Orthorhombic BaAuSn from first principles

BaAuSn was built from BaAuSn (P-6m2) by relaxing it anew from a structure of space group Pmmm.

How was it computed?
The geometry is from PBEsol (our DFT code, 420 eV cutoff) under symmetry constraints. Single-point runs followed with the hybrid HSE06 (our DFT code) and r2SCAN (GPAW). Values from the machine-learned potential PET-OMat-S follow a separate relaxation.

Computing times, on virtual CPUs of a shared AMD EPYC server
Method | k-points | One run
PBEsol (our DFT code) | 7×7×4 | 51 s on 1 CPU
r2SCAN (GPAW) | 7×7×4 | not given
HSE06 (our DFT code) | 7×7×4 | 66 s on 4 CPUs
PET-OMat-S | n/a | under 1 s on 1 CPU
One run is the wall time to compute the 6-atom cell from scratch, at fixed geometry with those k-points, plus any analysis of its bands, orbitals and charges, which differs between methods.

HSE06 tends to make a metal's bands too wide and its moments too large, so a GGA is often nearer to measurement. The density of states is a broadened average over interpolated bands, and can be 20% or more from the value at the Fermi level itself.

What does the calculation predict?
Property | Method and value
Formation energy (eV/atom) | PBEsol gives −0.670, PET-OMat-S gives −0.681
Volume per atom (Å³) | PBEsol gives 30.48, PET-OMat-S gives 32.94
Bulk modulus (GPa) | PBEsol gives 45, PET-OMat-S gives 40
Density of states at E_F (states/eV per atom) | PBEsol gives 0.66, HSE06 gives 0.52, r2SCAN gives 0.60
Shear modulus (GPa) | PBEsol gives 19, PET-OMat-S gives 15
Debye temperature from elasticity (K) | PBEsol gives 164, PET-OMat-S gives 148
Highest phonon at Γ (cm⁻¹) | PBEsol gives 153, PET-OMat-S gives 151

It has no band gap in PBEsol. It has none in HSE06 either.

What is known of its stability?
At 0 K, PBEsol finds no imaginary vibration at the zone centre, though PET-OMat-S finds it unstable, with imaginary vibration in a supercell of 48 atoms (down to 26i cm⁻¹). In PBEsol another structure, of space group Pnma, lies 60 meV/atom lower.

Where are the atoms?
The crystal is orthorhombic (Pmmm). Its primitive cell in POSCAR format:
BaAuSn
1.0
4.6322 0 0
0 4.7122 0
0 0 8.3774
Sn Ba Au
2 2 2
Direct
0.5 0.5 0.1699
0.5 0.5 0.8301
0 0 0
0 0.5 0.5
0.5 0 0.3359
0.5 0 0.6641